Relaxed structures: InGa5N6

In InGa5N6, one Ga atom in 10 (site 3 of 3) was replaced by Si or Ni. All runs used one cell of 24 atoms, in which the atoms and the lattice relaxed.

Si substituting for Ga (site 3 of 3) in InGa5N6 (R3), 1 in 10, relaxed in PBEsol (VASP):
24
Lattice="-5.6082 0 0 -2.8041 -4.8568 0 2.8041 -1.6189 10.5062" pbc="T T T"
Ga -2.804 -4.857 0.066
N -6.592 -4.74 0.712
N -3.815 -3.339 0.712
N -0.809 -1.635 0.712
Ga -6.544 -4.827 2.651
Ga -3.764 -3.254 2.651
Ga -0.908 -1.633 2.651
N -2.804 -4.857 3.195
N -5.608 -3.238 3.313
N -2.804 -1.619 3.418
Si -2.804 -1.619 5.23
In -2.804 -4.857 5.324
Ga -5.608 -3.238 5.251
N -6.278 -4.975 5.877
N -3.769 -2.95 5.877
N -1.169 -1.789 5.877
Ga -0.899 -4.897 7.872
Ga -3.721 -3.187 7.872
Ga -0.988 -1.629 7.872
N 0 -3.238 8.347
N -2.804 -4.857 8.453
N -2.804 -1.619 8.598
Ga -2.804 -4.857 10.495
In 0 -3.238 10.49

Ni substituting for Ga (site 3 of 3) in InGa5N6 (R3), 1 in 10, spin-polarized, relaxed in PBEsol (VASP):
24
Lattice="-5.6022 0 0 -2.8011 -4.8517 0 2.8011 -1.6172 10.5392" pbc="T T T"
Ga -2.801 -4.852 0.045
In -2.801 -1.617 0.036
N -6.594 -4.718 0.695
N -3.822 -3.352 0.695
N -0.789 -1.634 0.695
Ga -6.531 -4.821 2.645
Ga -3.763 -3.245 2.645
Ga -0.91 -1.637 2.645
N -2.801 -4.852 3.181
N -2.801 -1.617 3.236
N -5.602 -3.234 3.335
Ni -2.801 -1.617 5.22
In -2.801 -4.852 5.298
Ga 0 -3.234 5.294
N -0.777 -4.88 5.962
N -3.789 -3.084 5.962
N -1.037 -1.739 5.962
Ga -0.904 -4.879 7.906
Ga -3.726 -3.195 7.906
Ga -0.972 -1.629 7.906
N 0 -3.234 8.446
N -2.801 -4.852 8.516
N -2.801 -1.617 8.616
Ga -2.801 -4.852 10.513
